Relaxed structures: BaLa2Cl8

Films of BaLa2Cl8 with (100) faces were cut to different thicknesses. Each has the bulk's composition, and bare surfaces. Indices refer to the conventional cell of the ordered crystal (C2/m). The in-plane lattice was held at the bulk's, and all atoms relaxed.

BaLa2Cl8 (C2/m), relaxed in PBEsol (VASP):
{"group": "C2/m", "cell": {"a": 8.637, "b": 12.677, "c": 5.403, "beta": 103.62}, "sites": [["Ba", "2a", 0, 0, 0], ["Cl", "4g", 0, 0.2462, 0], ["Cl", "4i", 0.1195, 0.5, 0.8059], ["Cl", "8j", 0.1908, 0.1306, 0.5789], ["La", "4h", 0, 0.3196, 0.5]]}

The (100) surface of BaLa2Cl8 (C2/m), 4.2 Å film, relaxed in PBEsol (VASP):
11
Lattice="5.4032 0 0 0 12.6773 0 0 0 16.2044" pbc="T T F"
Cl 3.678 4.531 6.44
Cl 3.678 8.146 6.44
Cl 3.88 0 6.453
La 3.718 2.345 8.102
Cl 1.016 2.956 8.102
Ba 1.016 6.339 8.102
Cl 1.016 9.721 8.102
La 3.718 10.333 8.102
Cl 3.556 0 9.751
Cl 3.758 4.531 9.764
Cl 3.758 8.146 9.764

The (100) surface of BaLa2Cl8 (C2/m), 8.4 Å film, relaxed in PBEsol (VASP):
22
Lattice="5.4032 0 0 0 12.6773 0 0 0 20.4017" pbc="T T F"
Cl 3.766 4.434 6.393
Cl 3.766 8.243 6.393
Cl 4.551 0 6.709
Cl 1.02 3.147 8.002
Ba 0.256 6.339 7.954
Cl 1.02 9.531 8.002
La 3.705 2.282 8.131
La 3.705 10.395 8.131
Cl 2.24 0 9.188
Cl 3.653 4.662 9.733
Cl 3.653 8.015 9.733
Cl 4.799 1.676 10.669
Cl 4.799 11.001 10.669
Cl 0.809 6.339 11.214
La 4.747 4.057 12.271
La 4.747 8.621 12.271
Ba 2.793 0 12.447
Cl 2.029 3.192 12.4
Cl 2.029 9.485 12.4
Cl 3.901 6.339 13.693
Cl 4.686 1.904 14.008
Cl 4.686 10.773 14.008

The (100) surface of BaLa2Cl8 (C2/m), 12.6 Å film, relaxed in PBEsol (VASP):
33
Lattice="5.4032 0 0 0 12.6773 0 0 0 24.599" pbc="T T F"
Cl 3.791 4.414 6.37
Cl 3.791 8.263 6.37
Cl 4.59 0 6.721
Ba 0.24 6.339 7.949
Cl 1.038 3.159 8.028
Cl 1.038 9.518 8.028
La 3.729 2.288 8.13
La 3.729 10.39 8.13
Cl 2.199 0 9.093
Cl 3.653 4.666 9.72
Cl 3.653 8.011 9.72
Cl 4.752 1.654 10.7
Cl 4.752 11.023 10.7
Cl 0.726 6.339 11.241
Ba 2.033 0 12.3
Cl 2.033 3.124 12.3
La 4.734 4.075 12.3
La 4.734 8.602 12.3
Cl 2.033 9.553 12.3
Cl 3.339 6.339 13.358
Cl 4.717 1.654 13.899
Cl 4.717 11.023 13.899
Cl 0.412 4.666 14.879
Cl 0.412 8.011 14.879
Cl 1.866 0 15.506
La 0.337 2.288 16.469
La 0.337 10.39 16.469
Cl 3.028 3.159 16.571
Cl 3.028 9.518 16.571
Ba 3.825 6.339 16.65
Cl 4.878 0 17.878
Cl 0.274 4.414 18.229
Cl 0.274 8.263 18.229
